TbNi5Sn (P63/mmc)

The starting structure is that of LaNi5Sn (P63/mmc), with La replaced by Tb.

VASP relaxed the atoms and the lattice in PBE, with PBE PAW potentials (Ni_pv, Sn_d, Tb_3), a 520 eV cutoff, Gaussian smearing of 0.1 eV and 6×6×2 k-points along the computed cell's own vectors. The spins are collinear and spin–orbit coupling is left out, so no moment has an orbital part. An atom's moment is the part within a sphere round it, so the atoms' moments needn't add up to the cell's.

Computing times, on virtual CPUs of a shared Intel Xeon server
Method | k-points | Work | Runs | Total CPU time
PBE (VASP) | 6×6×2 | 1 cell of 28 atoms, relaxed | 2 | 3.9 h
A total includes any relaxation, mostly from another method's geometry, and further runs for band edges, spin states, other properties or references, whose cells and meshes can differ.

The 4f electrons of Tb are frozen in the core, as in Tb³⁺, so no computed moment includes theirs. By Hund's rules the free ion has 9 μB, from spin and orbit together, and a crystal's field can lower that. The PBE formation energy is against the pure elements, each relaxed by the same method, and has no fitted corrections. In a test on known compounds, such values lay typically 0.05 eV per atom from measured enthalpies, and over 0.18 in one case of ten. It doesn't show whether the crystal is stable against other compounds.

The crystal is hexagonal (P63/mmc). Its 28-atom cell in fractional coordinates:
a, b, c = 4.868, 4.868, 19.539 Å; α, β, γ = 90°, 90°, 120°
Ni 0.1659 0.3318 0.8536
Ni 0.6682 0.8341 0.8536
Ni 0.1659 0.8341 0.8536
Ni 0.8341 0.6682 0.1464
Ni 0.3318 0.1659 0.1464
Ni 0.8341 0.1659 0.1464
Ni 0.8341 0.6682 0.3536
Ni 0.3318 0.1659 0.3536
Ni 0.8341 0.1659 0.3536
Ni 0.1659 0.3318 0.6464
Ni 0.6682 0.8341 0.6464
Ni 0.1659 0.8341 0.6464
Ni 0.6667 0.3333 0.4576
Ni 0.3333 0.6667 0.5424
Ni 0.3333 0.6667 0.9576
Ni 0.6667 0.3333 0.0424
Ni 0.6667 0.3333 0.25
Ni 0.3333 0.6667 0.75
Ni 0 0 0.75
Ni 0 0 0.25
Sn 0.6667 0.3333 0.9125
Sn 0.3333 0.6667 0.0875
Sn 0.3333 0.6667 0.4125
Sn 0.6667 0.3333 0.5875
Tb 0.6667 0.3333 0.75
Tb 0.3333 0.6667 0.25
Tb 0 0 0
Tb 0 0 0.5

Spin moments in μB, without the 4f electrons of Tb, in the same order of atoms:
PBE: 0.02 0.02 0.02 0.02 0.02 0.02 0.02 0.02 0.02 0.02 0.02 0.02 0.01 0.01 0.01 0.01 0.04 0.04 0.04 0.04 0.00 0.00 0.00 0.00 0.00 0.00 0.00 0.00

Net spin moment of the 28-atom cell, without the 4f electrons of Tb: PBE gives 0.36 μB
Formation energy: PBE gives −0.366 eV/atom
Volume: PBE gives 14.32 Å³ per atom

In PBE the state given has no atom with a moment of 0.1 μB or more, and no gap or one of under 0.1 eV. Its spins started with sizes of 1.5 μB on Ni. The crystal was relaxed from a start with parallel spins. No antiparallel start was tried, and one might keep its moments. The relaxation kept the symmetry of the atoms and their starting spins. Any distortions of under 0.02 Å were then averaged out.